Relaxed structures: Ga3N2P

One point defect at a time was put into Ga3N2P: N vacancy (site 2 of 2); O interstitial. The perfect cell has 24 atoms. Its lattice was held, and the atoms relaxed.

Ga3N2P (R3), relaxed in r2SCAN:
{"group": "R3", "cell": {"a": 5.902, "c": 16.77}, "sites": [["Ga", "3a", 0, 0, 0.3511], ["Ga", "3a", 0, 0, 0.6724], ["Ga", "3a", 0, 0, 0.999], ["Ga", "9b", 0.011, 0.7089, 0.8257], ["N", "3a", 0, 0, 0.8745], ["N", "9b", 0.0022, 0.6569, 0.3751], ["P", "3a", 0, 0, 0.2143], ["P", "3a", 0, 0, 0.5364]]}

Ga3N2P (R3), relaxed in PBEsol:
{"group": "R3", "cell": {"a": 5.893, "c": 16.749}, "sites": [["Ga", "3a", 0, 0, 0.3522], ["Ga", "3a", 0, 0, 0.6719], ["Ga", "3a", 0, 0, 0.9988], ["Ga", "9b", 0.0125, 0.7101, 0.8256], ["N", "3a", 0, 0, 0.8749], ["N", "9b", 0.0019, 0.6562, 0.3749], ["P", "3a", 0, 0, 0.2151], ["P", "3a", 0, 0, 0.5357]]}

Ga3N2P (R3), relaxed in r2SCAN+D3(BJ)-ATM:
{"group": "R3", "cell": {"a": 5.885, "c": 16.727}, "sites": [["Ga", "3a", 0, 0, 0.0011], ["Ga", "3a", 0, 0, 0.3277], ["Ga", "3a", 0, 0, 0.6487], ["Ga", "9b", 0.0424, 0.6781, 0.841], ["N", "3a", 0, 0, 0.1253], ["N", "9b", 0.0121, 0.6767, 0.9583], ["P", "3a", 0, 0, 0.4637], ["P", "3a", 0, 0, 0.7855]]}

A neutral N vacancy (site 2 of 2) in Ga3N2P (R3), 24-atom cell, relaxed in r2SCAN:
23
Lattice="-5.9019 0 0 2.951 -5.1112 0 0 3.4075 11.1803" pbc="T T T"
P 0 -3.407 2.045
P -2.951 -1.704 2.188
Ga -2.1 -3.735 3.002
Ga 0.766 -1.425 3.002
Ga -1.618 0.049 3.002
N -1.941 -3.442 4.942
N 0.941 -1.709 4.942
N -1.95 0.04 4.942
Ga -2.951 -1.704 5.339
Ga 0 0 5.501
Ga -2.951 1.704 5.615
P -2.951 -1.704 7.633
N -2.951 1.704 7.656
P 0 0 7.75
Ga 0.89 -1.919 8.48
Ga -2.106 0.189 8.48
Ga -4.685 1.73 8.48
N 0.95 -1.758 10.438
N -1.998 0.056 10.438
N -4.855 1.702 10.438
Ga -2.951 -1.704 10.948
Ga 0 0 10.891
Ga -2.951 1.704 11.067

A neutral N vacancy (site 2 of 2) in Ga3N2P (R3), 24-atom cell, relaxed in PBEsol:
23
Lattice="-5.8934 0 0 2.9467 -5.1039 0 0 3.4026 11.1662" pbc="T T T"
P 0 -3.403 2.033
P -2.947 -1.701 2.197
Ga -2.098 -3.744 2.993
Ga 0.753 -1.415 2.993
Ga -1.602 0.055 2.993
N -1.938 -3.441 4.935
N 0.936 -1.705 4.935
N -1.945 0.042 4.935
Ga -2.947 -1.701 5.31
Ga 0 0 5.501
Ga -2.947 1.701 5.603
P -2.947 -1.701 7.609
N -2.947 1.701 7.641
P 0 0 7.756
Ga 0.893 -1.923 8.474
Ga -2.112 0.188 8.474
Ga -4.675 1.735 8.474
N 0.958 -1.757 10.435
N -2.001 0.049 10.435
N -4.85 1.708 10.435
Ga -2.947 -1.701 10.924
Ga 0 0 10.87
Ga -2.947 1.701 11.065

A neutral N vacancy (site 2 of 2) in Ga3N2P (R3), 24-atom cell, relaxed in r2SCAN+D3(BJ)-ATM:
23
Lattice="-5.8854 0 0 2.9427 -5.0969 0 0 3.3979 11.1511" pbc="T T T"
P 0 -3.398 2.037
P -2.943 -1.699 2.184
Ga -2.095 -3.729 2.991
Ga 0.76 -1.418 2.991
Ga -1.608 0.05 2.991
N -1.935 -3.434 4.928
N 0.937 -1.704 4.928
N -1.944 0.041 4.928
Ga -2.943 -1.699 5.319
Ga 0 0 5.488
Ga -2.943 1.699 5.599
P -2.943 -1.699 7.608
N -2.943 1.699 7.634
P 0 0 7.733
Ga 0.889 -1.915 8.46
Ga -2.103 0.187 8.46
Ga -4.672 1.727 8.46
N 0.95 -1.753 10.414
N -1.993 0.054 10.414
N -4.842 1.699 10.414
Ga -2.943 -1.699 10.931
Ga 0 0 10.861
Ga -2.943 1.699 11.04

A neutral O interstitial in Ga3N2P (R3), 24-atom cell, relaxed in r2SCAN:
25
Lattice="-5.9019 0 0 2.951 -5.1112 0 0 3.4075 11.1803" pbc="T T T"
Ga -0.088 -0.018 0.032
P -0.009 -3.401 1.86
N -0.019 -0.014 2.092
P -2.963 -1.688 2.206
Ga -2.007 -3.634 2.847
Ga 0.795 -1.566 2.884
Ga -1.766 0.098 2.875
N -1.909 -3.47 4.814
N -1.907 0.081 4.841
N 0.926 -1.694 4.852
Ga -2.926 -1.702 5.151
Ga -0.005 0.025 5.434
Ga 0.036 -3.402 5.57
P -2.721 -1.768 7.442
N -2.763 1.661 7.626
P 0.478 -0.095 7.679
Ga 1.192 -2.088 8.485
Ga -4.48 1.832 8.508
Ga -2.413 0.063 8.649
O -0.6 0.332 8.822
N 0.98 -1.826 10.416
N -4.883 1.82 10.44
N -2.303 -0.019 10.58
Ga -0.07 0.01 10.708
Ga -3.038 1.724 11.113

A neutral O interstitial in Ga3N2P (R3), 24-atom cell, relaxed in PBEsol:
25
Lattice="-5.8934 0 0 2.9467 -5.1039 0 0 3.4026 11.1662" pbc="T T T"
Ga -0.086 -0.02 0.037
P -0.008 -3.397 1.846
N -0.019 -0.016 2.084
P -2.958 -1.687 2.216
Ga -1.999 -3.637 2.846
Ga 0.785 -1.567 2.884
Ga -1.76 0.106 2.876
N -1.907 -3.465 4.811
N 0.918 -1.692 4.848
N -1.909 0.086 4.84
Ga -2.929 -1.697 5.119
Ga -0.008 0.026 5.433
Ga 0.028 -3.394 5.57
P -2.713 -1.768 7.412
N -2.76 1.659 7.612
P 0.492 -0.102 7.671
Ga 1.202 -2.098 8.481
Ga -4.471 1.838 8.507
Ga -2.421 0.055 8.633
O -0.6 0.359 8.801
N 0.98 -1.822 10.409
N -4.877 1.816 10.435
N -2.289 -0.022 10.569
Ga -0.073 0.006 10.686
Ga -3.03 1.72 11.105

A neutral O interstitial in Ga3N2P (R3), 24-atom cell, relaxed in r2SCAN+D3(BJ)-ATM:
25
Lattice="-5.8854 0 0 2.9427 -5.0969 0 0 3.3979 11.1511" pbc="T T T"
Ga -0.088 -0.02 0.034
P -0.009 -3.391 1.852
N -0.019 -0.015 2.085
P -2.954 -1.684 2.203
Ga -2 -3.626 2.84
Ga 0.79 -1.563 2.878
Ga -1.761 0.1 2.868
N -1.903 -3.46 4.802
N 0.922 -1.689 4.841
N -1.904 0.083 4.83
Ga -2.92 -1.696 5.132
Ga -0.006 0.025 5.421
Ga 0.034 -3.392 5.558
P -2.71 -1.764 7.417
N -2.754 1.656 7.602
P 0.478 -0.096 7.658
Ga 1.193 -2.085 8.463
Ga -4.466 1.829 8.488
Ga -2.409 0.06 8.625
O -0.598 0.339 8.797
N 0.978 -1.821 10.39
N -4.87 1.815 10.415
N -2.295 -0.021 10.554
Ga -0.071 0.008 10.679
Ga -3.029 1.719 11.086
